Relaxed structures: Ti5Cu3Al2

In Ti5Cu3Al2, every Al atom was replaced by Co, Ga, Ru or Pt. Each began in the structure of Ti5Cu3Al2, and the atoms and the lattice relaxed within its symmetry.

Ti5Cu3Al2 (P3m1), relaxed in PBEsol:
{"group": "P3m1", "cell": {"a": 2.816, "c": 21.698}, "sites": [["Al", "1b", "1/3", "2/3", 0.058], ["Al", "1b", "1/3", "2/3", 0.6557], ["Cu", "1c", "2/3", "1/3", 0.1492], ["Cu", "1c", "2/3", "1/3", 0.3468], ["Cu", "1c", "2/3", "1/3", 0.747], ["Ti", "1b", "1/3", "2/3", 0.249], ["Ti", "1b", "1/3", "2/3", 0.4458], ["Ti", "1b", "1/3", "2/3", 0.8478], ["Ti", "1c", "2/3", "1/3", 0.5493], ["Ti", "1c", "2/3", "1/3", 0.9514]]}

Ti5Cu3Co2 (P3m1), spin-polarized, unstable to distortion according to a learned potential, relaxed in PBEsol:
{"group": "P3m1", "cell": {"a": 2.729, "c": 21.16}, "sites": [["Co", "1b", "1/3", "2/3", 0.048], ["Co", "1b", "1/3", "2/3", 0.6532], ["Cu", "1c", "2/3", "1/3", 0.14], ["Cu", "1c", "2/3", "1/3", 0.3473], ["Cu", "1c", "2/3", "1/3", 0.7451], ["Ti", "1b", "1/3", "2/3", 0.2424], ["Ti", "1b", "1/3", "2/3", 0.453], ["Ti", "1b", "1/3", "2/3", 0.8477], ["Ti", "1c", "2/3", "1/3", 0.5639], ["Ti", "1c", "2/3", "1/3", 0.9594]]}

Ti5Cu3Ga2 (P3m1), spin-polarized, unstable to distortion according to a learned potential, relaxed in PBEsol:
{"group": "P3m1", "cell": {"a": 2.822, "c": 21.555}, "sites": [["Cu", "1c", "2/3", "1/3", 0.1487], ["Cu", "1c", "2/3", "1/3", 0.347], ["Cu", "1c", "2/3", "1/3", 0.7471], ["Ga", "1b", "1/3", "2/3", 0.0568], ["Ga", "1b", "1/3", "2/3", 0.6549], ["Ti", "1b", "1/3", "2/3", 0.2487], ["Ti", "1b", "1/3", "2/3", 0.4465], ["Ti", "1b", "1/3", "2/3", 0.8481], ["Ti", "1c", "2/3", "1/3", 0.5503], ["Ti", "1c", "2/3", "1/3", 0.952]]}

Ti5Cu3Ru2 (P3m1), unstable to distortion according to a learned potential, relaxed in PBEsol:
{"group": "P3m1", "cell": {"a": 2.803, "c": 21.282}, "sites": [["Cu", "1c", "2/3", "1/3", 0.147], ["Cu", "1c", "2/3", "1/3", 0.3471], ["Cu", "1c", "2/3", "1/3", 0.7477], ["Ru", "1b", "1/3", "2/3", 0.0489], ["Ru", "1b", "1/3", "2/3", 0.6496], ["Ti", "1b", "1/3", "2/3", 0.247], ["Ti", "1b", "1/3", "2/3", 0.4488], ["Ti", "1b", "1/3", "2/3", 0.8481], ["Ti", "1c", "2/3", "1/3", 0.5581], ["Ti", "1c", "2/3", "1/3", 0.9577]]}

Ti5Cu3Pt2 (P3m1), relaxed in PBEsol:
{"group": "P3m1", "cell": {"a": 2.802, "c": 21.623}, "sites": [["Cu", "1c", "2/3", "1/3", 0.1509], ["Cu", "1c", "2/3", "1/3", 0.3477], ["Cu", "1c", "2/3", "1/3", 0.7503], ["Pt", "1b", "1/3", "2/3", 0.0517], ["Pt", "1b", "1/3", "2/3", 0.6511], ["Ti", "1b", "1/3", "2/3", 0.2483], ["Ti", "1b", "1/3", "2/3", 0.4477], ["Ti", "1b", "1/3", "2/3", 0.8481], ["Ti", "1c", "2/3", "1/3", 0.5517], ["Ti", "1c", "2/3", "1/3", 0.9525]]}

Ti5Cu3Ru2 (P3m1), held on the lattice of Ti5Cu3Al2, relaxed in r2SCAN:
{"group": "P3m1", "cell": {"a": 2.843, "c": 21.767}, "sites": [["Cu", "1c", "2/3", "1/3", 0.1462], ["Cu", "1c", "2/3", "1/3", 0.3467], ["Cu", "1c", "2/3", "1/3", 0.7474], ["Ru", "1b", "1/3", "2/3", 0.0479], ["Ru", "1b", "1/3", "2/3", 0.6491], ["Ti", "1b", "1/3", "2/3", 0.2461], ["Ti", "1b", "1/3", "2/3", 0.449], ["Ti", "1b", "1/3", "2/3", 0.848], ["Ti", "1c", "2/3", "1/3", 0.5604], ["Ti", "1c", "2/3", "1/3", 0.9592]]}

Ti5Cu3Ru2 (P3m1), held on the lattice of Ti5Cu3Al2, relaxed in PBEsol:
{"group": "P3m1", "cell": {"a": 2.816, "c": 21.699}, "sites": [["Cu", "1c", "2/3", "1/3", 0.1461], ["Cu", "1c", "2/3", "1/3", 0.3471], ["Cu", "1c", "2/3", "1/3", 0.7474], ["Ru", "1b", "1/3", "2/3", 0.0481], ["Ru", "1b", "1/3", "2/3", 0.6495], ["Ti", "1b", "1/3", "2/3", 0.2463], ["Ti", "1b", "1/3", "2/3", 0.4496], ["Ti", "1b", "1/3", "2/3", 0.8482], ["Ti", "1c", "2/3", "1/3", 0.5594], ["Ti", "1c", "2/3", "1/3", 0.9583]]}
